Relaxed structures: Ir

In pure Ir, a fraction x of the Ir atoms was replaced by Cu. Every composition used one cell of 4 atoms, and the atoms and the lattice relaxed.

Ir (Fm-3m), relaxed in TPSS (VASP):
{"group": "Fm-3m", "cell": {"a": 3.856}, "sites": [["Ir", "4a", 0, 0, 0]]}

CuIr (P4/mmm), relaxed in r2SCAN (VASP):
{"group": "P4/mmm", "cell": {"a": 2.662, "c": 3.7}, "sites": [["Cu", "1a", 0, 0, 0], ["Ir", "1d", 0.5, 0.5, 0.5]]}

CuIr (P4/mmm), relaxed in TPSS (VASP):
{"group": "P4/mmm", "cell": {"a": 2.672, "c": 3.68}, "sites": [["Cu", "1a", 0, 0, 0], ["Ir", "1d", 0.5, 0.5, 0.5]]}

Cu3Ir (Pm-3m), relaxed in PBEsol (Quantum ESPRESSO):
{"group": "Pm-3m", "cell": {"a": 3.639}, "sites": [["Cu", "3d", 0, 0, 0.5], ["Ir", "1b", 0.5, 0.5, 0.5]]}
